Relaxed structures: In5GaAlAs7

In In5GaAlAs7, every As atom was replaced by N or Sb. Each began in the structure of In5GaAlAs7, and the atoms and the lattice relaxed within its symmetry.

In5GaAlAs7 (R3m), unstable to distortion according to a learned potential, relaxed in PBEsol (VASP):
{"group": "R3m", "cell": {"a": 3.915, "c": 67.67}, "sites": [["Al", "3a", 0, 0, 0.6416], ["As", "3a", 0, 0, 0.1446], ["As", "3a", 0, 0, 0.2878], ["As", "3a", 0, 0, 0.4284], ["As", "3a", 0, 0, 0.5701], ["As", "3a", 0, 0, 0.7124], ["As", "3a", 0, 0, 0.8614], ["As", "3a", 0, 0, 0.9952], ["Ga", "3a", 0, 0, 0.2159], ["In", "3a", 0, 0, 0.0703], ["In", "3a", 0, 0, 0.3543], ["In", "3a", 0, 0, 0.5025], ["In", "3a", 0, 0, 0.7864], ["In", "3a", 0, 0, 0.9289]]}

In5GaAlN7 (R3m), relaxed in r2SCAN (VASP):
{"group": "R3m", "cell": {"a": 3.191, "c": 55.097}, "sites": [["Al", "3a", 0, 0, 0.3585], ["Ga", "3a", 0, 0, 0.784], ["In", "3a", 0, 0, 0.0708], ["In", "3a", 0, 0, 0.2135], ["In", "3a", 0, 0, 0.4971], ["In", "3a", 0, 0, 0.6462], ["In", "3a", 0, 0, 0.9299], ["N", "3a", 0, 0, 0.0053], ["N", "3a", 0, 0, 0.1384], ["N", "3a", 0, 0, 0.2881], ["N", "3a", 0, 0, 0.4295], ["N", "3a", 0, 0, 0.5717], ["N", "3a", 0, 0, 0.7117], ["N", "3a", 0, 0, 0.8553]]}

In5GaAlN7 (R3m), relaxed in PBEsol (VASP):
{"group": "R3m", "cell": {"a": 3.186, "c": 54.989}, "sites": [["Al", "3a", 0, 0, 0.3585], ["Ga", "3a", 0, 0, 0.784], ["In", "3a", 0, 0, 0.0708], ["In", "3a", 0, 0, 0.2135], ["In", "3a", 0, 0, 0.4971], ["In", "3a", 0, 0, 0.6462], ["In", "3a", 0, 0, 0.9299], ["N", "3a", 0, 0, 0.0053], ["N", "3a", 0, 0, 0.1384], ["N", "3a", 0, 0, 0.2881], ["N", "3a", 0, 0, 0.4295], ["N", "3a", 0, 0, 0.5717], ["N", "3a", 0, 0, 0.7117], ["N", "3a", 0, 0, 0.8553]]}

In5GaAlSb7 (R3m), unstable to distortion according to a learned potential, relaxed in PBEsol (VASP):
{"group": "R3m", "cell": {"a": 4.226, "c": 71.238}, "sites": [["Al", "3a", 0, 0, 0.6413], ["Ga", "3a", 0, 0, 0.2158], ["In", "3a", 0, 0, 0.0705], ["In", "3a", 0, 0, 0.3545], ["In", "3a", 0, 0, 0.5027], ["In", "3a", 0, 0, 0.7867], ["In", "3a", 0, 0, 0.9285], ["Sb", "3a", 0, 0, 0.1449], ["Sb", "3a", 0, 0, 0.2873], ["Sb", "3a", 0, 0, 0.4286], ["Sb", "3a", 0, 0, 0.5699], ["Sb", "3a", 0, 0, 0.7125], ["Sb", "3a", 0, 0, 0.8614], ["Sb", "3a", 0, 0, 0.9954]]}

In5GaAlSb7 (R3m), held on the lattice of In5GaAlAs7, relaxed in r2SCAN (VASP):
{"group": "R3m", "cell": {"a": 3.935, "c": 67.985}, "sites": [["Al", "3a", 0, 0, 0.3586], ["Ga", "3a", 0, 0, 0.7842], ["In", "3a", 0, 0, 0.0714], ["In", "3a", 0, 0, 0.2133], ["In", "3a", 0, 0, 0.4973], ["In", "3a", 0, 0, 0.6456], ["In", "3a", 0, 0, 0.9295], ["Sb", "3a", 0, 0, 0.0042], ["Sb", "3a", 0, 0, 0.1388], ["Sb", "3a", 0, 0, 0.2876], ["Sb", "3a", 0, 0, 0.4298], ["Sb", "3a", 0, 0, 0.5714], ["Sb", "3a", 0, 0, 0.7129], ["Sb", "3a", 0, 0, 0.8552]]}

In5GaAlSb7 (R3m), held on the lattice of In5GaAlAs7, relaxed in PBEsol (VASP):
{"group": "R3m", "cell": {"a": 3.915, "c": 67.669}, "sites": [["Al", "3a", 0, 0, 0.6414], ["Ga", "3a", 0, 0, 0.2158], ["In", "3a", 0, 0, 0.0705], ["In", "3a", 0, 0, 0.3543], ["In", "3a", 0, 0, 0.5028], ["In", "3a", 0, 0, 0.7867], ["In", "3a", 0, 0, 0.9286], ["Sb", "3a", 0, 0, 0.1448], ["Sb", "3a", 0, 0, 0.287], ["Sb", "3a", 0, 0, 0.4286], ["Sb", "3a", 0, 0, 0.5701], ["Sb", "3a", 0, 0, 0.7124], ["Sb", "3a", 0, 0, 0.8613], ["Sb", "3a", 0, 0, 0.9958]]}
